Computed properties of LaCuIn (P-62m)

The starting structure is a calculated one from the Open Quantum Materials Database.

Method
r2SCAN: meta-GGA DFT (our DFT code), gave the structure
HSE06: hybrid DFT (our DFT code), at the r2SCAN geometry
PBEsol: plane-wave DFT (our DFT code), relaxed for itself
MACE-MPA-0: machine-learned potential, relaxed for itself

Computing times, on virtual CPUs of a shared AMD EPYC server
Method | k-points | One run
r2SCAN (our DFT code) | 5×5×8 | 98 s on 1 CPU
r2SCAN (VASP) | 5×5×8 | not given
PBEsol (our DFT code) | 5×5×8 | 84 s on 1 CPU
r2SCAN+SOC (our DFT code) | 5×5×8 | 2.6 min on 2 CPUs
HSE06 (our DFT code) | 5×5×8 | 1.9 min on 8 CPUs
MACE-MPA-0 | n/a | under 1 s on 1 CPU
One run is the wall time to compute the 9-atom cell from scratch, at fixed geometry with those k-points, plus any analysis of its bands, orbitals and charges, which differs between methods.

HSE06 tends to make a metal's bands too wide and its moments too large, so a GGA is often nearer to measurement. The density of states is a broadened average over interpolated bands, and can be 20% or more from the value at the Fermi level itself.

Structure
The crystal is hexagonal (P-62m). Its primitive cell in POSCAR format:
LaCuIn
1.0
7.5926 0 0
-3.7963 6.5754 0
0 0 4.2434
Cu In La
3 3 3
Direct
0 0 0
0.6667 0.3333 0.5
0.3333 0.6667 0.5
0 0.2404 0.5
0.2404 0 0.5
0.7596 0.7596 0.5
0 0.5818 0
0.5818 0 0
0.4182 0.4182 0

Properties
Property | r2SCAN | HSE06 | PBEsol | MACE-MPA-0
Formation energy (eV/atom) | −0.461 | n/a | −0.401 | −0.404
Volume per atom (Å³) | 23.54 | n/a | 22.58 | 23.83
Bulk modulus (GPa) | n/a | n/a | 69 | 55
Density of states at E_F (states/eV per atom) | 0.57 | 0.49 | 0.67 | n/a
Shear modulus (GPa) | n/a | n/a | 27 | 27
Debye temperature from elasticity (K) | n/a | n/a | 221 | 221

It has no band gap in r2SCAN. It has none in HSE06 either.

Experiment
The measured lattice constant a is 7.55 Å (quoted by Dominyuk et al., 2020), while r2SCAN gives 7.593 Å. The measured lattice constant c is 4.28 Å (quoted by Dominyuk et al., 2020), while r2SCAN gives 4.243 Å. The measured volume per atom is 23.48 Å³ (quoted by Dominyuk et al., 2020), while r2SCAN gives 23.54 Å³.

Stability
At 0 K, PBEsol finds no imaginary vibration at the zone centre.